Relaxed structures: Li2Ag

Films of Li2Ag with (11-20) faces were cut to different thicknesses. Each has the bulk's composition, and bare surfaces. The in-plane lattice was held at the bulk's, and all atoms relaxed.

The (11-20) surface of Li2Ag (R3m), 4.4 Å film, relaxed in PBE (GPAW):
9
Lattice="7.1492 0.0059 0 -1.2327 4.983 0 0 0 15.9642" pbc="T T F"
Li -0.089 2.651 6.075
Li 3.197 3.973 6.087
Ag 2.187 0.854 6.557
Li 4.331 1.748 7.982
Ag 1.536 3.339 7.982
Li -1.174 4.891 7.982
Ag 2.187 0.854 9.407
Li -0.089 2.651 9.89
Li 3.197 3.973 9.878

The (11-20) surface of Li2Ag (R3m), 5.9 Å film, relaxed in PBE (GPAW):
12
Lattice="7.1492 0.0059 0 -1.2327 4.983 0 0 0 17.4463" pbc="T T F"
Li 0.022 2.683 5.979
Li 3.1 3.965 5.979
Ag 2.178 0.832 6.51
Li 4.256 1.793 7.852
Li -1.134 4.855 7.852
Ag 1.561 3.324 8.002
Ag 2.178 0.832 9.445
Li -0.517 2.364 9.594
Li 3.639 4.284 9.594
Ag 1.561 3.324 10.936
Li 0.639 0.191 11.468
Li 3.717 1.474 11.468

The (11-20) surface of Li2Ag (R3m), 7.4 Å film, relaxed in PBE (GPAW):
15
Lattice="7.1492 0.0059 0 -1.2327 4.983 0 0 0 18.9284" pbc="T T F"
Li -0.101 2.492 6.097
Li 3.224 4.158 6.098
Ag 2.177 0.831 6.624
Li 4.261 1.938 7.872
Li -1.14 4.71 7.872
Ag 1.562 3.323 8.007
Ag 2.177 0.831 9.464
Li -0.438 2.21 9.464
Li 3.56 4.438 9.464
Ag 1.562 3.323 10.922
Li 4.261 1.938 11.057
Li -1.14 4.71 11.056
Ag 2.177 0.831 12.304
Li -0.101 2.492 12.831
Li 3.224 4.158 12.83
